Relaxed structures: Pb3HgTe4

In Pb3HgTe4, every Te atom was replaced by S or Se. Each began in the structure of Pb3HgTe4, and the atoms and the lattice relaxed within its symmetry.

Pb3HgTe4 (P4/mmm), unstable to distortion according to a learned potential, relaxed in LDA (VASP):
{"group": "P4/mmm", "cell": {"a": 4.445, "c": 12.623}, "sites": [["Hg", "1b", 0, 0, 0.5], ["Pb", "1a", 0, 0, 0], ["Pb", "2h", 0.5, 0.5, 0.2528], ["Te", "1c", 0.5, 0.5, 0], ["Te", "1d", 0.5, 0.5, 0.5], ["Te", "2g", 0, 0, 0.2551]]}

Pb3HgTe4 (P4/mmm), unstable to distortion according to a learned potential, relaxed in BLYP (SIESTA):
{"group": "P4/mmm", "cell": {"a": 4.723, "c": 13.355}, "sites": [["Hg", "1b", 0, 0, 0.5], ["Pb", "1a", 0, 0, 0], ["Pb", "2h", 0.5, 0.5, 0.2528], ["Te", "1c", 0.5, 0.5, 0], ["Te", "1d", 0.5, 0.5, 0.5], ["Te", "2g", 0, 0, 0.2556]]}

Pb3HgS4 (P4/mmm), unstable to distortion according to a learned potential, relaxed in LDA (VASP):
{"group": "P4/mmm", "cell": {"a": 4.086, "c": 11.422}, "sites": [["Hg", "1b", 0, 0, 0.5], ["Pb", "1a", 0, 0, 0], ["Pb", "2h", 0.5, 0.5, 0.2567], ["S", "1c", 0.5, 0.5, 0], ["S", "1d", 0.5, 0.5, 0.5], ["S", "2g", 0, 0, 0.2609]]}

Pb3HgS4 (P4/mmm), unstable to distortion according to a learned potential, relaxed in BLYP (SIESTA):
{"group": "P4/mmm", "cell": {"a": 4.319, "c": 12.046}, "sites": [["Hg", "1b", 0, 0, 0.5], ["Pb", "1a", 0, 0, 0], ["Pb", "2h", 0.5, 0.5, 0.259], ["S", "1c", 0.5, 0.5, 0], ["S", "1d", 0.5, 0.5, 0.5], ["S", "2g", 0, 0, 0.2642]]}

Pb3HgSe4 (P4/mmm), unstable to distortion according to a learned potential, relaxed in PBEsol (GPAW):
{"group": "P4/mmm", "cell": {"a": 4.25, "c": 11.953}, "sites": [["Hg", "1b", 0, 0, 0.5], ["Pb", "1a", 0, 0, 0], ["Pb", "2h", 0.5, 0.5, 0.255], ["Se", "1c", 0.5, 0.5, 0], ["Se", "1d", 0.5, 0.5, 0.5], ["Se", "2g", 0, 0, 0.2584]]}

Pb3HgSe4 (P4/mmm), unstable to distortion according to a learned potential, relaxed in LDA (VASP):
{"group": "P4/mmm", "cell": {"a": 4.216, "c": 11.871}, "sites": [["Hg", "1b", 0, 0, 0.5], ["Pb", "1a", 0, 0, 0], ["Pb", "2h", 0.5, 0.5, 0.2548], ["Se", "1c", 0.5, 0.5, 0], ["Se", "1d", 0.5, 0.5, 0.5], ["Se", "2g", 0, 0, 0.2578]]}

Pb3HgSe4 (P4/mmm), unstable to distortion according to a learned potential, relaxed in BLYP (SIESTA):
{"group": "P4/mmm", "cell": {"a": 4.468, "c": 12.518}, "sites": [["Hg", "1b", 0, 0, 0.5], ["Pb", "1a", 0, 0, 0], ["Pb", "2h", 0.5, 0.5, 0.2568], ["Se", "1c", 0.5, 0.5, 0], ["Se", "1d", 0.5, 0.5, 0.5], ["Se", "2g", 0, 0, 0.2611]]}
